Relaxed structures from a DFT study of Zn on Zr's site in ZrO2 (P21/c)

They can include metastable forms and reference structures, such as a clean host or a free molecule. Learned potentials proposed many of the starting structures, and made any amorphous part.

A periodic cell (O48ZnZr23, charge -1, net moment 1 μB), relaxed in HSE06:
72
Lattice="6.0144 -5.2253 -5.2696 6.0144 5.2253 -5.2696 3.4302 0 10.5104" pbc="T T T"
O 8.56 0.917 -7.113
Zr 10.299 -0.223 -6.822
Zr 7.341 2.415 -6.373
Zr 7.348 -2.855 -6.349
O 9.065 -1.706 -6.067
O 10.914 1.282 -5.39
O 6.218 3.968 -5.191
O 6.243 -1.25 -5.134
O 11.395 -1.267 -5.146
O 8.082 -3.483 -4.473
O 8.091 1.746 -4.467
Zr 9.76 -2.418 -4.188
Zr 9.784 2.861 -4.146
Zr 12.051 0.205 -3.76
Zr 6.913 0.233 -3.746
O 8.629 -0.875 -3.435
O 5.348 1.318 -2.783
O 10.493 1.345 -2.771
O 5.467 -3.894 -2.727
O 5.807 -1.326 -2.515
O 10.951 -1.34 -2.513
O 5.755 3.804 -2.48
O 2.538 0.897 -1.858
O 12.836 0.903 -1.896
O 7.681 0.904 -1.848
O 7.731 -4.307 -1.584
Zr 4.231 -0.209 -1.553
Zr 14.571 -0.201 -1.554
Zr 9.388 -0.222 -1.542
Zr 6.402 -2.775 -1.101
Zr 6.481 2.4 -1.121
O 3.047 -1.704 -0.779
O 8.182 -1.701 -0.805
O 8.226 3.491 -0.793
O 4.93 1.27 -0.145
O 10.095 1.258 -0.134
O 5.375 -1.27 0.117
O 10.523 -1.281 0.117
O 7.272 -3.546 0.731
O 7.263 1.709 0.789
O 12.434 1.692 0.771
Zr 8.976 -2.398 1.074
Zr 8.965 2.839 1.09
Zn 0.978 0.124 1.442
Zr 6.073 0.235 1.512
Zr 11.214 0.221 1.528
O 7.766 -0.921 1.826
O 12.915 -0.891 1.817
O 7.761 4.317 1.822
O 2.652 -0.882 1.916
O 9.672 -3.896 2.436
O 4.507 1.327 2.489
O 9.644 1.344 2.49
O 10.093 -1.345 2.747
O 10.11 3.884 2.717
O 5.003 -1.361 2.754
O 6.836 0.906 3.4
Zr 3.474 -0.288 3.731
Zr 8.536 -0.233 3.727
Zr 5.644 2.401 4.142
Zr 5.662 -2.861 4.16
O 7.329 -1.694 4.472
O 7.319 3.546 4.456
O 9.109 -3.848 4.983
O 4.087 1.258 5.104
O 9.217 1.278 5.106
O 4.542 -1.285 5.37
O 6.414 1.72 6.026
Zr 8.169 -2.452 6.344
Zr 8.136 2.878 6.342
Zr 5.237 0.223 6.757
O 6.917 -0.926 7.087

A periodic cell (O48ZnZr23, charge +2), relaxed in DD-RSH-CAM:
72
Lattice="6.0144 -5.2253 -5.2696 6.0144 5.2253 -5.2696 3.4302 0 10.5104" pbc="T T T"
Zn 12.162 0.06 -9.124
O 8.533 0.885 -7.071
Zr 10.189 -0.297 -6.776
Zr 7.345 2.414 -6.338
O 9.023 -1.794 -5.943
O 10.934 1.258 -5.366
O 6.146 3.858 -5.206
O 6.238 -1.32 -5.125
O 11.421 -1.268 -5.147
O 8.115 1.791 -4.4
O 8.284 -3.62 -4.299
Zr 9.935 2.63 -4.26
Zr 9.976 -2.341 -4.107
Zr 12.164 0.189 -3.755
Zr 6.943 0.19 -3.733
O 8.681 -0.897 -3.422
O 5.383 1.298 -2.767
O 10.602 1.293 -2.764
O 5.3 -3.837 -2.652
O 5.828 -1.312 -2.53
O 11.006 -1.344 -2.503
O 5.711 3.809 -2.481
O 7.965 -4.159 -2.093
O 7.72 0.895 -1.865
O 12.936 0.95 -1.945
O 2.547 0.918 -1.828
Zr 4.239 -0.204 -1.516
Zr 9.402 -0.237 -1.534
Zr 6.521 2.377 -1.151
Zr 6.44 -2.762 -1.141
O 8.217 3.593 -0.903
O 8.191 -1.719 -0.812
O 3.02 -1.635 -0.639
O 10.111 1.267 -0.156
O 4.986 1.252 -0.127
O 5.431 -1.334 0.073
O 10.499 -1.293 0.135
O 7.348 -3.668 0.562
O 12.443 1.638 0.721
O 7.311 1.697 0.731
Zr 8.954 -2.418 1.061
Zr 9.001 2.788 1.077
Zr 6.11 0.227 1.487
Zr 11.216 0.198 1.525
O 7.797 4.255 1.837
O 7.713 -1.004 1.855
O 12.887 -0.952 1.874
O 2.022 0.578 1.861
O 9.677 -3.906 2.463
O 4.574 1.338 2.505
O 9.655 1.323 2.469
O 4.679 -1.34 2.613
O 10.124 3.858 2.732
O 10.073 -1.378 2.76
O 6.86 0.889 3.361
Zr 8.533 -0.246 3.73
Zr 8.559 4.964 3.699
Zr 3.534 -0.209 3.855
Zr 10.714 -2.847 4.112
Zr 5.681 -2.9 4.161
Zr 5.68 2.386 4.153
O 7.29 -1.675 4.51
O 7.283 3.544 4.486
O 9.197 -3.926 5.063
O 9.265 1.218 5.119
O 4.125 1.25 5.146
O 4.552 -1.285 5.369
O 6.441 1.636 6.008
Zr 8.09 2.765 6.349
Zr 8.108 -2.398 6.369
Zr 5.235 0.202 6.821
O 6.888 -0.966 7.175

A periodic cell (O48ZnZr23, charge +1, net moment 1 μB), relaxed in DD-RSH-CAM:
72
Lattice="6.0144 -5.2253 -5.2696 6.0144 5.2253 -5.2696 3.4302 0 10.5104" pbc="T T T"
Zn 12.415 0.056 -8.959
O 8.518 0.888 -7.07
Zr 10.206 -0.265 -6.801
Zr 7.334 2.418 -6.326
O 9.034 -1.744 -5.959
O 10.955 1.259 -5.375
O 6.15 3.878 -5.154
O 6.246 -1.311 -5.139
O 11.444 -1.245 -5.135
O 8.381 -3.693 -4.513
O 8.123 1.779 -4.399
Zr 9.956 2.663 -4.282
Zr 10.014 -2.301 -4.137
Zr 6.941 0.177 -3.738
Zr 12.171 0.223 -3.708
O 8.666 -0.952 -3.414
O 5.387 1.266 -2.775
O 10.586 1.318 -2.756
O 5.24 -3.886 -2.704
O 5.847 -1.372 -2.534
O 11.018 -1.318 -2.498
O 5.708 3.775 -2.47
O 7.712 0.861 -1.856
O 12.894 0.928 -1.854
O 7.702 -4.374 -1.83
O 2.566 0.915 -1.842
Zr 4.273 -0.24 -1.536
Zr 9.409 -0.238 -1.527
Zr 14.578 -0.237 -1.509
Zr 6.539 -2.881 -1.167
Zr 6.533 2.357 -1.136
O 8.223 3.51 -0.872
O 8.229 -1.741 -0.806
O 3.032 -1.674 -0.685
O 4.972 1.267 -0.128
O 10.086 1.273 -0.146
O 5.418 -1.297 0.081
O 10.516 -1.266 0.133
O 12.409 1.68 0.737
O 7.272 -3.515 0.761
O 7.27 1.712 0.771
Zr 8.953 -2.384 1.092
Zr 8.979 2.813 1.081
O 2.368 0.32 1.16
Zr 6.055 0.224 1.501
Zr 11.211 0.226 1.524
O 7.718 -0.932 1.849
O 12.873 -0.947 1.868
O 7.814 4.309 1.852
O 9.683 -3.89 2.474
O 9.642 1.34 2.479
O 4.521 1.387 2.518
O 4.615 -1.309 2.616
O 10.06 -1.358 2.75
O 10.119 3.876 2.765
O 6.817 0.884 3.389
Zr 8.511 -0.228 3.73
Zr 3.368 -0.106 3.832
Zr 10.733 -2.837 4.076
Zr 5.622 -2.847 4.172
Zr 5.662 2.39 4.17
O 7.289 -1.683 4.486
O 7.298 3.525 4.487
O 9.26 -3.918 5.084
O 9.252 1.225 5.126
O 4.082 1.274 5.16
O 4.519 -1.267 5.386
O 6.421 1.648 6.016
Zr 8.126 -2.432 6.357
Zr 8.091 2.785 6.363
Zr 5.233 0.19 6.819
O 6.91 -0.967 7.153

A periodic cell (O48ZnZr23), relaxed in DD-RSH-CAM:
72
Lattice="6.0144 -5.2253 -5.2696 6.0144 5.2253 -5.2696 3.4302 0 10.5104" pbc="T T T"
O 8.533 0.875 -7.117
Zr 10.238 -0.234 -6.788
Zr 7.334 2.396 -6.378
O 8.975 -1.848 -5.903
O 10.948 1.265 -5.395
O 6.259 -1.285 -5.15
O 6.176 3.899 -5.194
O 11.343 -1.265 -5.118
O 8.116 1.692 -4.525
Zr 4.748 -2.457 -4.152
Zr 9.791 2.836 -4.173
Zr 9.853 -2.364 -4.07
Zr 6.916 0.232 -3.759
Zr 12.091 0.241 -3.777
O 8.026 -3.596 -3.596
O 8.635 -0.868 -3.4
O 5.357 1.32 -2.783
O 10.552 1.357 -2.785
O 5.334 -3.902 -2.672
O 5.8 -1.326 -2.538
O 10.938 -1.337 -2.506
O 5.724 3.833 -2.467
O 8.021 -3.896 -2.178
O 12.916 0.995 -1.969
O 7.713 0.987 -1.906
O 2.503 0.904 -1.82
Zr 4.204 -0.217 -1.553
Zr 9.374 -0.186 -1.538
Zr 14.565 -0.215 -1.548
Zr 6.412 -2.798 -1.164
Zr 6.474 2.394 -1.123
O 3.024 -1.705 -0.779
O 8.119 -1.59 -0.764
O 8.134 3.644 -0.756
O 10.116 1.294 -0.166
O 4.926 1.265 -0.141
O 5.364 -1.292 0.095
O 10.492 -1.265 0.109
O 7.347 -3.667 0.535
O 12.484 1.633 0.722
O 7.298 1.677 0.719
Zr 8.939 -2.393 1
Zr 8.954 2.863 1.077
Zn 0.867 -0.086 1.483
Zr 6.098 0.219 1.48
Zr 11.22 0.234 1.5
O 2.627 -0.982 1.921
O 7.721 -0.987 1.863
O 12.842 -0.984 1.912
O 7.724 4.27 1.888
O 9.668 -3.879 2.385
O 4.605 1.341 2.466
O 9.667 1.353 2.453
O 10.056 -1.336 2.709
O 10.081 3.898 2.724
O 4.98 -1.327 2.764
O 6.891 0.947 3.357
Zr 3.439 -0.259 3.669
Zr 8.51 -0.223 3.725
Zr 10.689 -2.781 3.997
Zr 5.674 -2.837 4.144
Zr 5.658 2.389 4.14
O 7.332 -1.676 4.514
O 7.267 3.608 4.52
O 9.286 -3.877 5.013
O 4.108 1.27 5.06
O 9.22 1.251 5.1
O 4.509 -1.278 5.372
O 6.426 1.672 6.002
Zr 8.092 2.851 6.354
Zr 5.221 0.202 6.748
O 6.895 -0.949 7.109

A periodic cell (O48ZnZr23, charge -2), relaxed in DD-RSH-CAM:
72
Lattice="6.0144 -5.2253 -5.2696 6.0144 5.2253 -5.2696 3.4302 0 10.5104" pbc="T T T"
O 8.536 0.908 -7.12
Zr 10.289 -0.207 -6.829
Zr 7.363 -2.864 -6.353
Zr 7.342 2.415 -6.363
O 9.053 -1.69 -6.058
O 10.972 1.251 -5.405
O 6.206 3.963 -5.168
O 11.382 -1.276 -5.127
O 6.228 -1.248 -5.128
O 8.102 -3.482 -4.524
O 8.117 1.709 -4.493
Zr 9.764 -2.407 -4.196
Zr 9.821 2.856 -4.161
Zr 6.92 0.226 -3.749
Zr 12.064 0.219 -3.746
O 8.623 -0.895 -3.412
O 5.369 1.306 -2.79
O 10.508 1.347 -2.777
O 5.321 -3.883 -2.741
O 5.826 -1.356 -2.506
O 10.942 -1.333 -2.492
O 5.725 3.796 -2.461
O 2.559 0.894 -1.874
O 7.692 0.911 -1.861
O 12.826 0.907 -1.872
O 7.736 -4.296 -1.786
Zr 4.251 -0.247 -1.55
Zr 9.389 -0.222 -1.534
Zr 14.565 -0.196 -1.53
Zr 6.507 -2.884 -1.142
Zr 6.474 2.388 -1.113
O 3.049 -1.719 -0.789
O 8.199 -1.697 -0.781
O 8.183 3.509 -0.778
O 4.934 1.262 -0.156
O 10.083 1.276 -0.148
O 5.364 -1.263 0.126
O 10.518 -1.262 0.132
O 7.257 -3.509 0.796
O 7.259 1.702 0.777
O 12.406 1.707 0.761
Zr 8.963 -2.392 1.089
Zr 8.952 2.85 1.091
Zn 1.028 0.167 1.549
Zr 6.057 0.221 1.516
Zr 11.211 0.234 1.524
O 7.765 -0.902 1.842
O 12.894 -0.902 1.822
O 7.756 4.32 1.845
O 2.678 -0.944 1.876
O 9.687 -3.9 2.434
O 4.516 1.344 2.473
O 9.646 1.354 2.479
O 10.094 3.888 2.738
O 4.988 -1.341 2.766
O 10.071 -1.344 2.755
O 6.84 0.923 3.391
Zr 3.351 -0.22 3.705
Zr 8.527 -0.231 3.73
Zr 5.641 2.396 4.147
Zr 5.64 -2.828 4.153
O 7.311 -1.679 4.474
O 7.312 3.552 4.476
O 9.116 -3.838 4.973
O 4.101 1.284 5.106
O 9.226 1.279 5.102
O 4.495 -1.268 5.389
O 6.427 1.705 6.014
Zr 8.135 2.883 6.347
Zr 8.158 -2.461 6.353
Zr 5.237 0.221 6.757
O 6.918 -0.934 7.098

A periodic cell (O48ZnZr23, charge -1, net moment 1 μB), relaxed in DD-RSH-CAM:
72
Lattice="6.0144 -5.2253 -5.2696 6.0144 5.2253 -5.2696 3.4302 0 10.5104" pbc="T T T"
O 8.572 0.933 -7.136
Zr 10.292 -0.226 -6.821
Zr 7.353 -2.854 -6.353
Zr 7.345 2.41 -6.378
O 9.053 -1.684 -6.048
O 10.926 1.282 -5.402
O 6.2 3.957 -5.188
O 6.229 -1.254 -5.117
O 11.383 -1.264 -5.135
O 8.103 -3.496 -4.507
O 8.105 1.724 -4.49
Zr 9.76 -2.414 -4.188
Zr 9.777 2.86 -4.144
Zr 12.057 0.213 -3.76
Zr 6.918 0.233 -3.748
O 8.614 -0.899 -3.409
O 5.362 1.312 -2.796
O 10.506 1.342 -2.78
O 5.494 -3.893 -2.729
O 5.79 -1.324 -2.5
O 10.934 -1.341 -2.499
O 5.732 3.796 -2.468
O 2.551 0.915 -1.881
O 7.697 0.926 -1.872
O 12.848 0.915 -1.909
O 7.79 -4.241 -1.622
Zr 4.223 -0.21 -1.552
Zr 9.383 -0.224 -1.537
Zr 14.564 -0.206 -1.55
Zr 6.397 -2.769 -1.094
Zr 6.486 2.397 -1.125
O 3.032 -1.687 -0.759
O 8.162 -1.675 -0.774
O 8.21 3.516 -0.772
O 4.948 1.271 -0.159
O 10.112 1.258 -0.144
O 5.359 -1.273 0.127
O 10.504 -1.287 0.129
O 7.27 -3.547 0.729
O 7.278 1.692 0.766
O 12.448 1.671 0.751
Zr 8.961 -2.397 1.083
Zr 8.959 2.841 1.092
Zn 0.98 0.126 1.417
Zr 6.081 0.238 1.51
Zr 11.216 0.22 1.524
O 12.903 -0.908 1.834
O 7.748 4.299 1.845
O 2.641 -0.902 1.935
O 7.754 -0.932 1.852
O 9.684 -3.9 2.424
O 4.528 1.324 2.474
O 9.658 1.343 2.478
O 10.094 3.884 2.726
O 4.992 -1.363 2.766
O 10.078 -1.342 2.762
O 6.849 0.923 3.381
Zr 3.479 -0.298 3.73
Zr 8.529 -0.236 3.732
Zr 5.647 2.399 4.14
Zr 5.67 -2.866 4.16
O 7.32 -1.682 4.495
O 7.301 3.562 4.478
O 9.123 -3.847 4.975
O 4.098 1.254 5.091
O 9.233 1.275 5.094
O 4.528 -1.288 5.379
O 6.423 1.7 6.006
Zr 8.166 -2.455 6.347
Zr 8.127 2.875 6.343
Zr 5.238 0.223 6.755
O 6.903 -0.943 7.107
